Relaxed structures: CsO2

Biaxial strain was applied to CsO2 in the (001) plane. Positive strain is tensile. The atoms and the rest of the lattice relaxed, so that the only stress is the imposed one.

CsO2 (I4/mmm), relaxed in rVV10 (Quantum ESPRESSO):
{"group": "I4/mmm", "cell": {"a": 4.332, "c": 7.211}, "sites": [["Cs", "2a", 0, 0, 0], ["O", "4e", 0, 0, 0.4056]]}

CsO2 (I4/mmm), relaxed in LDA (CP2K):
{"group": "I4/mmm", "cell": {"a": 4.215, "c": 7.035}, "sites": [["Cs", "2a", 0, 0, 0], ["O", "4e", 0, 0, 0.4054]]}

CsO2 (I4/mmm), -1.2% biaxial strain in the (001) plane, relaxed in PBEsol (VASP):
{"group": "I4/mmm", "cell": {"a": 4.271, "c": 7.158}, "sites": [["Cs", "2a", 0, 0, 0], ["O", "4e", 0, 0, 0.4065]]}

CsO2 (I4/mmm), -1.2% biaxial strain in the (001) plane, relaxed in LDA (CP2K):
{"group": "I4/mmm", "cell": {"a": 4.164, "c": 7.049}, "sites": [["Cs", "2a", 0, 0, 0], ["O", "4e", 0, 0, 0.4056]]}

CsO2 (I4/mmm), -2.4% biaxial strain in the (001) plane, relaxed in PBEsol (VASP):
{"group": "I4/mmm", "cell": {"a": 4.219, "c": 7.174}, "sites": [["Cs", "2a", 0, 0, 0], ["O", "4e", 0, 0, 0.4067]]}

CsO2 (I4/mmm), -2.4% biaxial strain in the (001) plane, relaxed in r2SCAN (VASP):
{"group": "I4/mmm", "cell": {"a": 4.266, "c": 7.278}, "sites": [["Cs", "2a", 0, 0, 0], ["O", "4e", 0, 0, 0.4078]]}

CsO2 (I4/mmm), -2.4% biaxial strain in the (001) plane, relaxed in LDA (CP2K):
{"group": "I4/mmm", "cell": {"a": 4.114, "c": 7.064}, "sites": [["Cs", "2a", 0, 0, 0], ["O", "4e", 0, 0, 0.4059]]}

CsO2 (I4/mmm), -3.6% biaxial strain in the (001) plane, relaxed in PBEsol (VASP):
{"group": "I4/mmm", "cell": {"a": 4.168, "c": 7.192}, "sites": [["Cs", "2a", 0, 0, 0], ["O", "4e", 0, 0, 0.4069]]}

CsO2 (I4/mmm), -3.6% biaxial strain in the (001) plane, relaxed in rVV10 (Quantum ESPRESSO):
{"group": "I4/mmm", "cell": {"a": 4.176, "c": 7.248}, "sites": [["Cs", "2a", 0, 0, 0], ["O", "4e", 0, 0, 0.4061]]}

CsO2 (I4/mmm), -3.6% biaxial strain in the (001) plane, relaxed in r2SCAN (VASP):
{"group": "I4/mmm", "cell": {"a": 4.213, "c": 7.294}, "sites": [["Cs", "2a", 0, 0, 0], ["O", "4e", 0, 0, 0.408]]}

CsO2 (I4/mmm), -3.6% biaxial strain in the (001) plane, relaxed in LDA (CP2K):
{"group": "I4/mmm", "cell": {"a": 4.063, "c": 7.082}, "sites": [["Cs", "2a", 0, 0, 0], ["O", "4e", 0, 0, 0.4061]]}

CsO2 (I4/mmm), -3.6% biaxial strain in the (001) plane, other dimensions held, relaxed in PBEsol (VASP):
{"group": "I4/mmm", "cell": {"a": 4.168, "c": 7.143}, "sites": [["Cs", "2a", 0, 0, 0], ["O", "4e", 0, 0, 0.4063]]}

CsO2 (I4/mmm), -3.6% biaxial strain in the (001) plane, other dimensions held, relaxed in r2SCAN (VASP):
{"group": "I4/mmm", "cell": {"a": 4.213, "c": 7.251}, "sites": [["Cs", "2a", 0, 0, 0], ["O", "4e", 0, 0, 0.4075]]}

CsO2 (I4/mmm), -3.6% biaxial strain in the (001) plane, other dimensions held, relaxed in LDA (CP2K):
{"group": "I4/mmm", "cell": {"a": 4.063, "c": 7.035}, "sites": [["Cs", "2a", 0, 0, 0], ["O", "4e", 0, 0, 0.4055]]}
